Tetragonal AlScCu2O2Te2 from first principles

This crystal was derived from YScCu2O2Se2 (P4mm) by replacing Se by Te, then replacing Y by Al.

The geometry is from PBEsol (our DFT code, 420 eV cutoff) under symmetry constraints. Values from the hybrid HSE06 (our DFT code), the machine-learned potential MACE-MPA-0 and r2SCAN (our DFT code) follow a separate relaxation.

Computing times, on virtual CPUs of a shared AMD EPYC server
Method | k-points | One run
PBEsol (our DFT code) | 10×10×4 | 62 s on 1 CPU
r2SCAN (our DFT code) | 10×10×4 | 64 s on 1 CPU
TASK (VASP) | 10×10×4 | not given
HSE06 (our DFT code) | 10×10×4 | 2.7 min on 8 CPUs
MACE-MPA-0 | n/a | under 1 s on 1 CPU
One run is the wall time to compute the 8-atom cell from scratch, at fixed geometry with those k-points, plus any analysis of its bands, orbitals and charges, which differs between methods.

A machine-learned potential finds that this structure, once disturbed, distorts and gains at least 54 meV per atom. PBEsol: This metal's shear constants change too much with the k-mesh or smearing to give. HSE06 tends to make a metal's bands too wide and its moments too large, so a GGA is often nearer to measurement. The density of states is a broadened average over interpolated bands, and can be 20% or more from the value at the Fermi level itself.

Method | Formation energy (eV/atom) | Volume per atom (Å³) | Density of states at E_F (states/eV per atom) | Highest phonon at Γ (cm⁻¹)
PBEsol | −1.365 | 15.77 | 0.24 | 560
HSE06 | −1.440 | 16.13 | 0.14 | 562
MACE-MPA-0 | −1.423 | 17.32 | n/a | 640
r2SCAN | −1.449 | 16.22 | 0.23 | 569

It has no band gap in PBEsol. It has none in HSE06 either.

At 0 K, PBEsol finds it unstable against strain.

The crystal is tetragonal (P4mm). Its primitive cell in extended XYZ format, in Å:
8
Lattice="3.6655 0 0 0 3.6655 0 0 0 9.3904" pbc="T T T"
O 1.833 0 8.238
O 0 1.833 8.238
Sc 1.833 1.833 7.165
Cu 1.833 0 3.49
Cu 0 1.833 3.49
Te 0 0 5.404
Te 1.833 1.833 1.651
Al 0 0 8.889